Relaxed structures: VIrCuGa

The outermost plane of Cu on both faces of a (110) film of VIrCuGa was replaced by Mn, Ag or Au. The film has 20 atoms in its cell. They relaxed, at the in-plane lattice that an earlier step gave it.

A (110) film of VIrCuGa, about 10 Å thick, spin-polarized, relaxed in PBEsol:
20
Lattice="5.9501 0 0 0 4.2073 0 0 0 21.4147" pbc="T T F"
Ga 5.907 2.104 6.363
Cu 1.458 0 6.477
V 3.053 2.104 6.581
Ir 4.455 0 6.663
V 0.008 0 8.538
Ga 2.945 0 8.643
Ir 1.497 2.104 8.555
Cu 4.527 2.104 8.712
Cu 1.408 0 10.707
Ir 4.456 0 10.707
Ga 0.041 2.104 10.707
V 2.924 2.104 10.707
Cu 4.527 2.104 12.703
Ga 2.945 0 12.771
V 0.008 0 12.876
Ir 1.497 2.104 12.86
Ir 4.455 0 14.752
V 3.053 2.104 14.834
Cu 1.458 0 14.938
Ga 5.907 2.104 15.052

A (110) film of VIrCuGa, about 10 Å thick, spin-polarized, relaxed in r2SCAN:
20
Lattice="5.9501 0 0 0 4.2073 0 0 0 21.4147" pbc="T T F"
Ga 5.933 2.104 6.324
Cu 1.427 0 6.453
V 3.068 2.104 6.52
Ir 4.498 0 6.625
V 0 0 8.537
Ga 2.949 0 8.595
Ir 1.48 2.104 8.557
Cu 4.503 2.104 8.701
Cu 1.431 0 10.707
Ir 4.436 0 10.707
Ga 0.027 2.104 10.707
V 2.917 2.104 10.707
Cu 4.503 2.104 12.714
Ga 2.949 0 12.82
V 0 0 12.878
Ir 1.48 2.104 12.858
Ir 4.498 0 14.79
V 3.068 2.104 14.894
Cu 1.427 0 14.962
Ga 5.933 2.104 15.091

A (110) film of VIrCuGa, about 10 Å thick, with Mn for the outermost Cu, spin-polarized, relaxed in PBEsol (doubtful):
20
Lattice="5.9501 0 0 0 4.2073 0 0 0 21.6893" pbc="T T F"
Ga 5.914 2.104 6.394
Mn 1.445 0 6.741
V 2.98 2.104 6.7
Ir 4.471 0 6.756
V 0.037 0 8.641
Ir 1.51 2.104 8.693
Ga 2.991 0 8.802
Cu 4.532 2.104 8.807
Cu 1.384 0 10.845
Ir 4.441 0 10.845
Ga 0.029 2.104 10.845
V 2.912 2.104 10.845
Ga 2.991 0 12.888
Cu 4.532 2.104 12.882
V 0.037 0 13.048
Ir 1.51 2.104 12.997
Mn 1.445 0 14.949
Ir 4.471 0 14.933
V 2.98 2.104 14.99
Ga 5.914 2.104 15.295

A (110) film of VIrCuGa, about 10 Å thick, with Mn for the outermost Cu, spin-polarized, relaxed in r2SCAN (doubtful):
20
Lattice="5.9501 0 0 0 4.2073 0 0 0 21.6893" pbc="T T F"
Mn 1.408 0 6.282
Ga 5.868 2.104 6.437
V 3.09 2.104 6.718
Ir 4.447 0 6.757
V 0.036 0 8.653
Ir 1.487 2.104 8.685
Ga 2.947 0 8.75
Cu 4.548 2.104 8.852
Cu 1.431 0 10.845
Ir 4.446 0 10.845
Ga 0.045 2.104 10.845
V 2.941 2.104 10.845
Cu 4.548 2.104 12.838
Ga 2.947 0 12.939
V 0.036 0 13.036
Ir 1.487 2.104 13.004
Ir 4.447 0 14.933
V 3.09 2.104 14.972
Ga 5.868 2.104 15.252
Mn 1.408 0 15.407

A (110) film of VIrCuGa, about 10 Å thick, with Ag for the outermost Cu, spin-polarized, relaxed in PBEsol:
20
Lattice="5.9501 0 0 0 4.2073 0 0 0 21.6893" pbc="T T F"
Ag 1.418 0 5.937
Ga 5.843 2.104 6.503
Ir 4.396 0 6.792
V 2.971 2.104 6.805
V 0.101 0 8.577
Ga 2.964 0 8.802
Ir 1.506 2.104 8.762
Cu 4.61 2.104 8.822
Cu 1.385 0 10.845
Ir 4.503 0 10.845
Ga 0.023 2.104 10.845
V 2.995 2.104 10.845
Ga 2.964 0 12.887
Ir 1.506 2.104 12.927
Cu 4.61 2.104 12.868
V 0.101 0 13.112
Ir 4.396 0 14.898
V 2.971 2.104 14.884
Ga 5.843 2.104 15.187
Ag 1.418 0 15.753

A (110) film of VIrCuGa, about 10 Å thick, with Ag for the outermost Cu, spin-polarized, relaxed in r2SCAN:
20
Lattice="5.9501 0 0 0 4.2073 0 0 0 21.6893" pbc="T T F"
Ag 1.408 0 5.786
Ga 5.863 2.104 6.504
V 2.995 2.104 6.732
Ir 4.434 0 6.753
V 0.091 0 8.58
Ir 1.495 2.104 8.739
Ga 2.967 0 8.76
Cu 4.572 2.104 8.835
Cu 1.4 0 10.845
Ir 4.482 0 10.845
Ga 0.027 2.104 10.845
V 2.968 2.104 10.845
Ga 2.967 0 12.929
Cu 4.572 2.104 12.854
Ir 1.495 2.104 12.951
V 0.091 0 13.109
Ir 4.434 0 14.936
V 2.995 2.104 14.957
Ga 5.863 2.104 15.185
Ag 1.408 0 15.903

A (110) film of VIrCuGa, about 10 Å thick, with Au for the outermost Cu, relaxed in PBEsol:
20
Lattice="5.9501 0 0 0 4.2073 0 0 0 21.6893" pbc="T T F"
Au 1.473 0 5.989
Ga 5.836 2.104 6.43
Ir 4.373 0 6.799
V 2.851 2.104 6.815
V 0.122 0 8.559
Cu 4.629 2.104 8.725
Ga 2.985 0 8.834
Ir 1.528 2.104 8.811
Cu 1.373 0 10.845
Ir 4.529 0 10.845
V 3.047 2.104 10.845
Ga 5.934 2.104 10.845
Ga 2.985 0 12.855
Ir 1.528 2.104 12.879
Cu 4.629 2.104 12.964
V 0.122 0 13.13
Ir 4.373 0 14.89
V 2.851 2.104 14.874
Ga 5.836 2.104 15.259
Au 1.473 0 15.701

A (110) film of VIrCuGa, about 10 Å thick, with Au for the outermost Cu, relaxed in r2SCAN:
20
Lattice="5.9501 0 0 0 4.2073 0 0 0 21.6893" pbc="T T F"
Au 1.488 0 5.895
Ga 5.843 2.104 6.401
Ir 4.391 0 6.773
V 2.849 2.104 6.764
V 0.108 0 8.569
Cu 4.607 2.104 8.714
Ga 2.99 0 8.806
Ir 1.527 2.104 8.787
Cu 1.386 0 10.845
Ir 4.513 0 10.845
V 3.031 2.104 10.845
Ga 5.94 2.104 10.845
Ga 2.99 0 12.883
Ir 1.527 2.104 12.903
Cu 4.607 2.104 12.976
V 0.108 0 13.12
Ir 4.391 0 14.916
V 2.849 2.104 14.925
Ga 5.843 2.104 15.288
Au 1.488 0 15.794
